Mg3CdZn2S6 (Cm)

Mg3CdZn2S6 was built from Mg3HgZn2S6 (Cm; itself made from ZnS by substitution) by rearranging the Mg and Hg atoms into a pattern of space group Cm, then replacing Hg by Cd.

The geometry is from PBEsol (VASP, 450 eV cutoff) under symmetry constraints. Single-point runs followed with G0W0@r2SCAN (VASP). Values from the machine-learned potential PET-OMAD-S follow a separate relaxation.

Computing times, on virtual CPUs of a shared Intel Xeon server
Method | k-points | One run
PBEsol (VASP) | 7×4×3 | 4.6 min on 1 CPU
r2SCAN (VASP) | 7×4×3 | 8.5 min on 2 CPUs
HSE06 (VASP) | 4×2×2 | 2.1 min on 12 CPUs
G0W0@r2SCAN (VASP) | 3×3×1 | 9.1 min on 16 CPUs
evGW@r2SCAN (VASP) | 3×3×1 | 16 min on 16 CPUs
PET-OMAD-S | n/a | under 1 s on 1 CPU
One run is the wall time to compute the 12-atom cell from scratch, at fixed geometry with those k-points, plus any analysis of its bands, orbitals and charges, which differs between methods. Semilocal runs correct the energies, forces and stresses of HSE06 (VASP) for a coarse k-mesh, and a single run's time leaves them out.

The G0W0@r2SCAN gap is rough, as its basis and k-mesh aren't fully converged. The formation energy's elemental references include the S8 molecule.

data_Mg3CdZn2S6
_symmetry_space_group_name_H-M 'Cm'
_symmetry_Int_Tables_number 8
_cell_length_a 14.57
_cell_length_b 3.943
_cell_length_c 9.418
_cell_angle_alpha 90
_cell_angle_beta 105.15
_cell_angle_gamma 90
loop_
_atom_site_label
_atom_site_fract_x
_atom_site_fract_y
_atom_site_fract_z
Mg1 0.8933 0 0.7828
Cd1 0.2198 0 0.4449
Mg2 0.9487 0 0.3886
S1 0.0204 0 0.6553
S2 0.7342 0 0.6138
S3 0.3509 0 0.3167
S4 0.0667 0 0.2451
S5 0.6734 0 0.9809
S6 0.4056 0 0.9368
Zn1 0.6096 0 0.7268
Zn2 0.5539 0 0.1049
Mg3 0.2736 0 0.0536

Band gap (eV): PBEsol gives 2.35, G0W0@r2SCAN gives 4.05
Formation energy (eV/atom): PBEsol gives −1.072, PET-OMAD-S gives −1.083
Volume per atom (Å³): PBEsol gives 21.76, PET-OMAD-S gives 21.75
Bulk modulus (GPa): PET-OMAD-S gives 62

In PBEsol the gap is direct; the valence edge is mainly S p; the conduction edge is mainly S s and Zn s. evGW@r2SCAN tends to overestimate gaps. The self-consistent evGW@r2SCAN in the program VASP gives a band gap of 4.48 eV.

At 0 K, PET-OMAD-S finds no imaginary vibration in a supercell of 24 atoms.